Relaxed structures: SnZnSe2

In SnZnSe2, every Zn atom was replaced by Be, Cd, Hg or Pb. Each began in the structure of SnZnSe2, and the atoms and the lattice relaxed within its symmetry.

SnZnSe2 (R-3m), unstable to distortion according to a learned potential, relaxed in r2SCAN (VASP):
{"group": "R-3m", "cell": {"a": 4.002, "c": 19.767}, "sites": [["Se", "6c", 0, 0, 0.2386], ["Sn", "3a", 0, 0, 0], ["Zn", "3b", 0, 0, 0.5]]}

SnZnSe2 (R-3m), unstable to distortion according to a learned potential, relaxed in PBE (CP2K):
{"group": "R-3m", "cell": {"a": 4.057, "c": 19.924}, "sites": [["Se", "6c", 0, 0, 0.2384], ["Sn", "3a", 0, 0, 0], ["Zn", "3b", 0, 0, 0.5]]}

SnBeSe2 (R-3m), unstable to distortion according to a learned potential, relaxed in r2SCAN (VASP):
{"group": "R-3m", "cell": {"a": 3.799, "c": 19.85}, "sites": [["Be", "3b", 0, 0, 0.5], ["Se", "6c", 0, 0, 0.2317], ["Sn", "3a", 0, 0, 0]]}

SnBeSe2 (R-3m), unstable to distortion according to a learned potential, relaxed in PBEsol (VASP):
{"group": "R-3m", "cell": {"a": 3.716, "c": 19.948}, "sites": [["Be", "3b", 0, 0, 0.5], ["Se", "6c", 0, 0, 0.2303], ["Sn", "3a", 0, 0, 0]]}

SnCdSe2 (R-3m), relaxed in r2SCAN (VASP):
{"group": "R-3m", "cell": {"a": 4.166, "c": 20.143}, "sites": [["Cd", "3b", 0, 0, 0.5], ["Se", "6c", 0, 0, 0.2446], ["Sn", "3a", 0, 0, 0]]}

SnHgSe2 (R-3m), unstable to distortion according to a learned potential, relaxed in r2SCAN (VASP):
{"group": "R-3m", "cell": {"a": 4.164, "c": 20.14}, "sites": [["Hg", "3b", 0, 0, 0.5], ["Se", "6c", 0, 0, 0.2505], ["Sn", "3a", 0, 0, 0]]}

SnHgSe2 (R-3m), unstable to distortion according to a learned potential, relaxed in PBE (CP2K):
{"group": "R-3m", "cell": {"a": 4.225, "c": 20.357}, "sites": [["Hg", "3b", 0, 0, 0.5], ["Se", "6c", 0, 0, 0.2493], ["Sn", "3a", 0, 0, 0]]}

SnPbSe2 (R-3m), relaxed in r2SCAN (VASP):
{"group": "R-3m", "cell": {"a": 4.313, "c": 21.159}, "sites": [["Pb", "3b", 0, 0, 0.5], ["Se", "6c", 0, 0, 0.2526], ["Sn", "3a", 0, 0, 0]]}

SnCdSe2 (R-3m), held on the lattice of SnZnSe2, relaxed in r2SCAN (VASP):
{"group": "R-3m", "cell": {"a": 4.002, "c": 19.765}, "sites": [["Cd", "3b", 0, 0, 0.5], ["Se", "6c", 0, 0, 0.2449], ["Sn", "3a", 0, 0, 0]]}

SnCdSe2 (R-3m), held on the lattice of SnZnSe2, relaxed in PBEsol (VASP):
{"group": "R-3m", "cell": {"a": 3.966, "c": 19.519}, "sites": [["Cd", "3b", 0, 0, 0.5], ["Se", "6c", 0, 0, 0.2448], ["Sn", "3a", 0, 0, 0]]}
